Orthorhombic CsCdClI2 from first principles

This crystal was derived from CsPbClI2 (P21/m; itself made from CsPbI2Br by substitution) by replacing Pb by Cd.

Method
VASP relaxed the cell in PBE, with PBE PAW potentials (Cl, Cd, I, Cs_sv), a 500 eV cutoff, Gaussian smearing of 0.02 eV. That geometry also served for the hybrid HSE06@PBE (GPAW). A copy was also relaxed with the machine-learned potential PET-OMat-S.

Computing times, on virtual CPUs of a shared server
Method | k-points | One run
PBE (VASP) | 6×5×3 | not given
revTPSS (VASP) | 6×5×3 | not given
HSE06@PBE (GPAW) | 3×3×2 | 56 s on 2 CPUs
PET-OMat-S | n/a | under 1 s on 1 CPU
One run is the wall time to compute the 5-atom cell from scratch, at fixed geometry with those k-points, plus any analysis of its bands, orbitals and charges, which differs between methods.

A machine-learned potential finds that this structure, once disturbed, distorts and gains at least 9 meV per atom. The HSE06@PBE k-mesh misses a band edge, which was reached by a step of 0.12 eV along the PBE bands. Spin-orbit coupling is left out of the properties listed below, though the crystal holds I. The formation energy's elemental references include the I2 molecule.

Structure
data_CsCdClI2
_symmetry_space_group_name_H-M 'Pmmm'
_symmetry_Int_Tables_number 47
_cell_length_a 4.493
_cell_length_b 5.292
_cell_length_c 8.259
_cell_angle_alpha 90
_cell_angle_beta 90
_cell_angle_gamma 90
loop_
_atom_site_label
_atom_site_fract_x
_atom_site_fract_y
_atom_site_fract_z
Cl1 0.5 0.5 0
I1 0 0 0.2521
Cs1 0.5 0.5 0.5
Cd1 0.5 0 0

Properties
Band gap (eV): PBE gives 1.66, HSE06@PBE gives 2.53
Formation energy (eV/atom): PBE gives −1.176, PET-OMat-S gives −1.234
Volume per atom (Å³): PBE gives 39.28, PET-OMat-S gives 39.24
Bulk modulus (GPa): PBE gives 18, PET-OMat-S gives 18

In PBE the valence edge is mainly I p.

Stability
At 0 K, PBE finds no imaginary vibration at the zone centre, though PET-OMat-S finds it unstable, with imaginary vibration in a supercell of 80 atoms (down to 35i cm⁻¹).